Tetragonal MgWO4 from first principles

This crystal was built from CaCrO4 (I41/amd) by replacing Cr by W, then replacing Ca by Mg.

Our DFT code relaxed the cell in PBE, with our DFT code's soft PAW datasets, plane waves to 420 eV, Gaussian smearing of 0.02 eV. That geometry also served for the hybrid HSE06@PBE (GPAW). A copy was also relaxed with the machine-learned potential PET-MAD-S 1.6 and r2SCAN (our DFT code).

Computing times, on virtual CPUs of a shared Intel Xeon (Granite Rapids) server
Method | k-points | One run
PBE (our DFT code) | 5×5×5 | 10 s on 1 CPU
r2SCAN (our DFT code) | 5×5×5 | 14 s on 1 CPU
HSE06@PBE (GPAW) | 3×3×3 | not given
PET-MAD-S 1.6 | n/a | under 1 s on 1 CPU
One run is the wall time to compute the 12-atom cell from scratch, at fixed geometry with those k-points, plus any analysis of its bands, orbitals and charges, which differs between methods.

Spin-orbit coupling is left out of the properties listed below, though the crystal holds W.

The crystal is tetragonal, I41/amd (No. 141, origin choice 1), with a = 6.756 Å, c = 6.926 Å. Its sites are O 16h (0.287, 0, 0.097); Mg 4a (0, 0, 0); W 4b (0, 0, 1/2). Mg has 4 O at 2.05 Å; W has 4 O at 1.79 Å.

At 0 K, PBE finds it unstable against strain.

Band gap (eV): PBE gives 4.51, HSE06@PBE gives 6.28, r2SCAN gives 4.96
Formation energy (eV/atom): PBE gives −2.341, r2SCAN gives −2.519
Volume per atom (Å³): PBE gives 13.17, PET-MAD-S 1.6 gives 12.61, r2SCAN gives 12.68
Harmonic-mean electron mass (m_e): PBE gives 1.814, r2SCAN gives 1.673
Harmonic-mean hole mass (m_e): PBE gives 3.22, r2SCAN gives 3.30
Highest TO phonon at Γ (cm⁻¹): PBE gives 961, PET-MAD-S 1.6 gives 982, r2SCAN gives 998

In PBE the gap is direct; the valence edge is mainly O p; the conduction edge is mainly W d and O p.

A sample of this composition has been made, with a cell that fits P2/c (Ruiz-Fuertes et al., 2010).